Relaxed structures: Cd5Hg3S8

Biaxial strain was applied to Cd5Hg3S8 in the (0001) plane. Positive strain is tensile. The atoms and the rest of the lattice relaxed, so that the only stress is the imposed one.

Cd5Hg3S8 (P3m1), relaxed in r2SCAN+D3(BJ)-ATM+SOC:
{"group": "P3m1", "cell": {"a": 4.153, "c": 27.021}, "sites": [["Cd", "1a", 0, 0, 0.3748], ["Cd", "1a", 0, 0, 0.6251], ["Cd", "1a", 0, 0, 0.8742], ["Cd", "1c", "2/3", "1/3", 0.2503], ["Cd", "1c", "2/3", "1/3", 0.7497], ["Hg", "1a", 0, 0, 0.1256], ["Hg", "1c", "2/3", "1/3", 0.5006], ["Hg", "1c", "2/3", "1/3", 0.9997], ["S", "1a", 0, 0, 0.2201], ["S", "1a", 0, 0, 0.469], ["S", "1a", 0, 0, 0.7192], ["S", "1a", 0, 0, 0.9683], ["S", "1c", "2/3", "1/3", 0.0941], ["S", "1c", "2/3", "1/3", 0.3444], ["S", "1c", "2/3", "1/3", 0.595], ["S", "1c", "2/3", "1/3", 0.8438]]}

Cd5Hg3S8 (P3m1), -1% biaxial strain in the (0001) plane, relaxed in HSE06:
{"group": "P3m1", "cell": {"a": 4.137, "c": 27.416}, "sites": [["Cd", "1a", 0, 0, 0.3754], ["Cd", "1a", 0, 0, 0.6257], ["Cd", "1a", 0, 0, 0.8746], ["Cd", "1c", "2/3", "1/3", 0.2509], ["Cd", "1c", "2/3", "1/3", 0.7502], ["Hg", "1a", 0, 0, 0.1263], ["Hg", "1c", "2/3", "1/3", 0.0003], ["Hg", "1c", "2/3", "1/3", 0.5012], ["S", "1a", 0, 0, 0.2196], ["S", "1a", 0, 0, 0.4684], ["S", "1a", 0, 0, 0.7187], ["S", "1a", 0, 0, 0.9677], ["S", "1c", "2/3", "1/3", 0.0936], ["S", "1c", "2/3", "1/3", 0.3439], ["S", "1c", "2/3", "1/3", 0.5944], ["S", "1c", "2/3", "1/3", 0.8432]]}

Cd5Hg3S8 (P3m1), -1% biaxial strain in the (0001) plane, relaxed in PBEsol:
{"group": "P3m1", "cell": {"a": 4.096, "c": 27.179}, "sites": [["Cd", "1a", 0, 0, 0.3754], ["Cd", "1a", 0, 0, 0.6259], ["Cd", "1a", 0, 0, 0.8744], ["Cd", "1c", "2/3", "1/3", 0.2512], ["Cd", "1c", "2/3", "1/3", 0.7502], ["Hg", "1a", 0, 0, 0.1265], ["Hg", "1c", "2/3", "1/3", 0.0002], ["Hg", "1c", "2/3", "1/3", 0.5013], ["S", "1a", 0, 0, 0.2199], ["S", "1a", 0, 0, 0.4682], ["S", "1a", 0, 0, 0.7187], ["S", "1a", 0, 0, 0.9672], ["S", "1c", "2/3", "1/3", 0.0934], ["S", "1c", "2/3", "1/3", 0.344], ["S", "1c", "2/3", "1/3", 0.5946], ["S", "1c", "2/3", "1/3", 0.843]]}

Cd5Hg3S8 (P3m1), -1% biaxial strain in the (0001) plane, relaxed in r2SCAN:
{"group": "P3m1", "cell": {"a": 4.135, "c": 27.421}, "sites": [["Cd", "1a", 0, 0, 0.3754], ["Cd", "1a", 0, 0, 0.6258], ["Cd", "1a", 0, 0, 0.8743], ["Cd", "1c", "2/3", "1/3", 0.2511], ["Cd", "1c", "2/3", "1/3", 0.7501], ["Hg", "1a", 0, 0, 0.1266], ["Hg", "1c", "2/3", "1/3", 0.0002], ["Hg", "1c", "2/3", "1/3", 0.5014], ["S", "1a", 0, 0, 0.22], ["S", "1a", 0, 0, 0.4682], ["S", "1a", 0, 0, 0.7187], ["S", "1a", 0, 0, 0.9671], ["S", "1c", "2/3", "1/3", 0.0935], ["S", "1c", "2/3", "1/3", 0.344], ["S", "1c", "2/3", "1/3", 0.5947], ["S", "1c", "2/3", "1/3", 0.8429]]}

Cd5Hg3S8 (P3m1), -1% biaxial strain in the (0001) plane, relaxed in r2SCAN+D3(BJ)-ATM+SOC:
{"group": "P3m1", "cell": {"a": 4.111, "c": 27.287}, "sites": [["Cd", "1a", 0, 0, 0.3754], ["Cd", "1a", 0, 0, 0.6257], ["Cd", "1a", 0, 0, 0.8748], ["Cd", "1c", "2/3", "1/3", 0.2509], ["Cd", "1c", "2/3", "1/3", 0.7503], ["Hg", "1a", 0, 0, 0.1264], ["Hg", "1c", "2/3", "1/3", 0.0005], ["Hg", "1c", "2/3", "1/3", 0.5013], ["S", "1a", 0, 0, 0.2195], ["S", "1a", 0, 0, 0.4683], ["S", "1a", 0, 0, 0.7186], ["S", "1a", 0, 0, 0.9677], ["S", "1c", "2/3", "1/3", 0.0935], ["S", "1c", "2/3", "1/3", 0.3438], ["S", "1c", "2/3", "1/3", 0.5943], ["S", "1c", "2/3", "1/3", 0.8431]]}

Cd5Hg3S8 (P3m1), -2% biaxial strain in the (0001) plane, relaxed in HSE06:
{"group": "P3m1", "cell": {"a": 4.095, "c": 27.66}, "sites": [["Cd", "1a", 0, 0, 0.3759], ["Cd", "1a", 0, 0, 0.6262], ["Cd", "1a", 0, 0, 0.8751], ["Cd", "1c", "2/3", "1/3", 0.2514], ["Cd", "1c", "2/3", "1/3", 0.7507], ["Hg", "1a", 0, 0, 0.1269], ["Hg", "1c", "2/3", "1/3", 0.001], ["Hg", "1c", "2/3", "1/3", 0.5018], ["S", "1a", 0, 0, 0.219], ["S", "1a", 0, 0, 0.4679], ["S", "1a", 0, 0, 0.7181], ["S", "1a", 0, 0, 0.9671], ["S", "1c", "2/3", "1/3", 0.0931], ["S", "1c", "2/3", "1/3", 0.3433], ["S", "1c", "2/3", "1/3", 0.5938], ["S", "1c", "2/3", "1/3", 0.8426]]}

Cd5Hg3S8 (P3m1), -2% biaxial strain in the (0001) plane, relaxed in PBEsol:
{"group": "P3m1", "cell": {"a": 4.055, "c": 27.434}, "sites": [["Cd", "1a", 0, 0, 0.376], ["Cd", "1a", 0, 0, 0.6264], ["Cd", "1a", 0, 0, 0.8749], ["Cd", "1c", "2/3", "1/3", 0.2517], ["Cd", "1c", "2/3", "1/3", 0.7507], ["Hg", "1a", 0, 0, 0.1272], ["Hg", "1c", "2/3", "1/3", 0.0009], ["Hg", "1c", "2/3", "1/3", 0.502], ["S", "1a", 0, 0, 0.2192], ["S", "1a", 0, 0, 0.4676], ["S", "1a", 0, 0, 0.7181], ["S", "1a", 0, 0, 0.9666], ["S", "1c", "2/3", "1/3", 0.0928], ["S", "1c", "2/3", "1/3", 0.3434], ["S", "1c", "2/3", "1/3", 0.594], ["S", "1c", "2/3", "1/3", 0.8423]]}

Cd5Hg3S8 (P3m1), -2% biaxial strain in the (0001) plane, relaxed in r2SCAN:
{"group": "P3m1", "cell": {"a": 4.093, "c": 27.682}, "sites": [["Cd", "1a", 0, 0, 0.3759], ["Cd", "1a", 0, 0, 0.6264], ["Cd", "1a", 0, 0, 0.8749], ["Cd", "1c", "2/3", "1/3", 0.2517], ["Cd", "1c", "2/3", "1/3", 0.7507], ["Hg", "1a", 0, 0, 0.1273], ["Hg", "1c", "2/3", "1/3", 0.001], ["Hg", "1c", "2/3", "1/3", 0.5021], ["S", "1a", 0, 0, 0.2193], ["S", "1a", 0, 0, 0.4676], ["S", "1a", 0, 0, 0.718], ["S", "1a", 0, 0, 0.9665], ["S", "1c", "2/3", "1/3", 0.0929], ["S", "1c", "2/3", "1/3", 0.3433], ["S", "1c", "2/3", "1/3", 0.5941], ["S", "1c", "2/3", "1/3", 0.8423]]}

Cd5Hg3S8 (P3m1), -2% biaxial strain in the (0001) plane, relaxed in r2SCAN+D3(BJ)-ATM+SOC:
{"group": "P3m1", "cell": {"a": 4.07, "c": 27.554}, "sites": [["Cd", "1a", 0, 0, 0.376], ["Cd", "1a", 0, 0, 0.6263], ["Cd", "1a", 0, 0, 0.8754], ["Cd", "1c", "2/3", "1/3", 0.2515], ["Cd", "1c", "2/3", "1/3", 0.7509], ["Hg", "1a", 0, 0, 0.1271], ["Hg", "1c", "2/3", "1/3", 0.0013], ["Hg", "1c", "2/3", "1/3", 0.502], ["S", "1a", 0, 0, 0.2188], ["S", "1a", 0, 0, 0.4677], ["S", "1a", 0, 0, 0.7179], ["S", "1a", 0, 0, 0.967], ["S", "1c", "2/3", "1/3", 0.0929], ["S", "1c", "2/3", "1/3", 0.3431], ["S", "1c", "2/3", "1/3", 0.5936], ["S", "1c", "2/3", "1/3", 0.8425]]}

Cd5Hg3S8 (P3m1), -3% biaxial strain in the (0001) plane, relaxed in HSE06:
{"group": "P3m1", "cell": {"a": 4.053, "c": 27.905}, "sites": [["Cd", "1a", 0, 0, 0.3764], ["Cd", "1a", 0, 0, 0.6267], ["Cd", "1a", 0, 0, 0.8757], ["Cd", "1c", "2/3", "1/3", 0.2519], ["Cd", "1c", "2/3", "1/3", 0.7513], ["Hg", "1a", 0, 0, 0.1276], ["Hg", "1c", "2/3", "1/3", 0.0017], ["Hg", "1c", "2/3", "1/3", 0.5025], ["S", "1a", 0, 0, 0.2184], ["S", "1a", 0, 0, 0.4673], ["S", "1a", 0, 0, 0.7175], ["S", "1a", 0, 0, 0.9665], ["S", "1c", "2/3", "1/3", 0.0925], ["S", "1c", "2/3", "1/3", 0.3427], ["S", "1c", "2/3", "1/3", 0.5933], ["S", "1c", "2/3", "1/3", 0.842]]}

Cd5Hg3S8 (P3m1), -3% biaxial strain in the (0001) plane, relaxed in PBEsol:
{"group": "P3m1", "cell": {"a": 4.014, "c": 27.697}, "sites": [["Cd", "1a", 0, 0, 0.3766], ["Cd", "1a", 0, 0, 0.627], ["Cd", "1a", 0, 0, 0.8755], ["Cd", "1c", "2/3", "1/3", 0.2523], ["Cd", "1c", "2/3", "1/3", 0.7513], ["Hg", "1a", 0, 0, 0.128], ["Hg", "1c", "2/3", "1/3", 0.0017], ["Hg", "1c", "2/3", "1/3", 0.5028], ["S", "1a", 0, 0, 0.2186], ["S", "1a", 0, 0, 0.467], ["S", "1a", 0, 0, 0.7174], ["S", "1a", 0, 0, 0.9659], ["S", "1c", "2/3", "1/3", 0.0922], ["S", "1c", "2/3", "1/3", 0.3427], ["S", "1c", "2/3", "1/3", 0.5933], ["S", "1c", "2/3", "1/3", 0.8417]]}

Cd5Hg3S8 (P3m1), -3% biaxial strain in the (0001) plane, relaxed in r2SCAN:
{"group": "P3m1", "cell": {"a": 4.051, "c": 27.943}, "sites": [["Cd", "1a", 0, 0, 0.3765], ["Cd", "1a", 0, 0, 0.6269], ["Cd", "1a", 0, 0, 0.8754], ["Cd", "1c", "2/3", "1/3", 0.2522], ["Cd", "1c", "2/3", "1/3", 0.7512], ["Hg", "1a", 0, 0, 0.128], ["Hg", "1c", "2/3", "1/3", 0.0018], ["Hg", "1c", "2/3", "1/3", 0.5029], ["S", "1a", 0, 0, 0.2187], ["S", "1a", 0, 0, 0.467], ["S", "1a", 0, 0, 0.7174], ["S", "1a", 0, 0, 0.9659], ["S", "1c", "2/3", "1/3", 0.0923], ["S", "1c", "2/3", "1/3", 0.3427], ["S", "1c", "2/3", "1/3", 0.5934], ["S", "1c", "2/3", "1/3", 0.8416]]}

Cd5Hg3S8 (P3m1), -3% biaxial strain in the (0001) plane, relaxed in r2SCAN+D3(BJ)-ATM+SOC:
{"group": "P3m1", "cell": {"a": 4.028, "c": 27.82}, "sites": [["Cd", "1a", 0, 0, 0.3766], ["Cd", "1a", 0, 0, 0.6268], ["Cd", "1a", 0, 0, 0.8759], ["Cd", "1c", "2/3", "1/3", 0.252], ["Cd", "1c", "2/3", "1/3", 0.7514], ["Hg", "1a", 0, 0, 0.1279], ["Hg", "1c", "2/3", "1/3", 0.0021], ["Hg", "1c", "2/3", "1/3", 0.5028], ["S", "1a", 0, 0, 0.2182], ["S", "1a", 0, 0, 0.467], ["S", "1a", 0, 0, 0.7172], ["S", "1a", 0, 0, 0.9664], ["S", "1c", "2/3", "1/3", 0.0923], ["S", "1c", "2/3", "1/3", 0.3425], ["S", "1c", "2/3", "1/3", 0.593], ["S", "1c", "2/3", "1/3", 0.8418]]}

Cd5Hg3S8 (P3m1), -3% biaxial strain in the (0001) plane, other dimensions held, relaxed in HSE06:
{"group": "P3m1", "cell": {"a": 4.053, "c": 27.175}, "sites": [["Cd", "1a", 0, 0, 0.3758], ["Cd", "1a", 0, 0, 0.6261], ["Cd", "1a", 0, 0, 0.8749], ["Cd", "1c", "2/3", "1/3", 0.2514], ["Cd", "1c", "2/3", "1/3", 0.7506], ["Hg", "1a", 0, 0, 0.1268], ["Hg", "1c", "2/3", "1/3", 0.0008], ["Hg", "1c", "2/3", "1/3", 0.5017], ["S", "1a", 0, 0, 0.2192], ["S", "1a", 0, 0, 0.4679], ["S", "1a", 0, 0, 0.7183], ["S", "1a", 0, 0, 0.9671], ["S", "1c", "2/3", "1/3", 0.0931], ["S", "1c", "2/3", "1/3", 0.3435], ["S", "1c", "2/3", "1/3", 0.594], ["S", "1c", "2/3", "1/3", 0.8427]]}

Cd5Hg3S8 (P3m1), -3% biaxial strain in the (0001) plane, other dimensions held, relaxed in PBEsol:
{"group": "P3m1", "cell": {"a": 4.014, "c": 26.924}, "sites": [["Cd", "1a", 0, 0, 0.3758], ["Cd", "1a", 0, 0, 0.6263], ["Cd", "1a", 0, 0, 0.8747], ["Cd", "1c", "2/3", "1/3", 0.2516], ["Cd", "1c", "2/3", "1/3", 0.7506], ["Hg", "1a", 0, 0, 0.1271], ["Hg", "1c", "2/3", "1/3", 0.0007], ["Hg", "1c", "2/3", "1/3", 0.5019], ["S", "1a", 0, 0, 0.2195], ["S", "1a", 0, 0, 0.4677], ["S", "1a", 0, 0, 0.7183], ["S", "1a", 0, 0, 0.9666], ["S", "1c", "2/3", "1/3", 0.0929], ["S", "1c", "2/3", "1/3", 0.3436], ["S", "1c", "2/3", "1/3", 0.5942], ["S", "1c", "2/3", "1/3", 0.8425]]}

Cd5Hg3S8 (P3m1), -3% biaxial strain in the (0001) plane, other dimensions held, relaxed in r2SCAN:
{"group": "P3m1", "cell": {"a": 4.051, "c": 27.163}, "sites": [["Cd", "1a", 0, 0, 0.3757], ["Cd", "1a", 0, 0, 0.6262], ["Cd", "1a", 0, 0, 0.8746], ["Cd", "1c", "2/3", "1/3", 0.2516], ["Cd", "1c", "2/3", "1/3", 0.7505], ["Hg", "1a", 0, 0, 0.1272], ["Hg", "1c", "2/3", "1/3", 0.0008], ["Hg", "1c", "2/3", "1/3", 0.502], ["S", "1a", 0, 0, 0.2196], ["S", "1a", 0, 0, 0.4677], ["S", "1a", 0, 0, 0.7182], ["S", "1a", 0, 0, 0.9666], ["S", "1c", "2/3", "1/3", 0.093], ["S", "1c", "2/3", "1/3", 0.3436], ["S", "1c", "2/3", "1/3", 0.5943], ["S", "1c", "2/3", "1/3", 0.8424]]}

Cd5Hg3S8 (P3m1), -3% biaxial strain in the (0001) plane, other dimensions held, relaxed in r2SCAN+D3(BJ)-ATM+SOC:
{"group": "P3m1", "cell": {"a": 4.028, "c": 27.022}, "sites": [["Cd", "1a", 0, 0, 0.3758], ["Cd", "1a", 0, 0, 0.6261], ["Cd", "1a", 0, 0, 0.8751], ["Cd", "1c", "2/3", "1/3", 0.2513], ["Cd", "1c", "2/3", "1/3", 0.7507], ["Hg", "1a", 0, 0, 0.1269], ["Hg", "1c", "2/3", "1/3", 0.001], ["Hg", "1c", "2/3", "1/3", 0.5019], ["S", "1a", 0, 0, 0.2191], ["S", "1a", 0, 0, 0.4678], ["S", "1a", 0, 0, 0.7181], ["S", "1a", 0, 0, 0.9671], ["S", "1c", "2/3", "1/3", 0.0931], ["S", "1c", "2/3", "1/3", 0.3434], ["S", "1c", "2/3", "1/3", 0.5939], ["S", "1c", "2/3", "1/3", 0.8426]]}
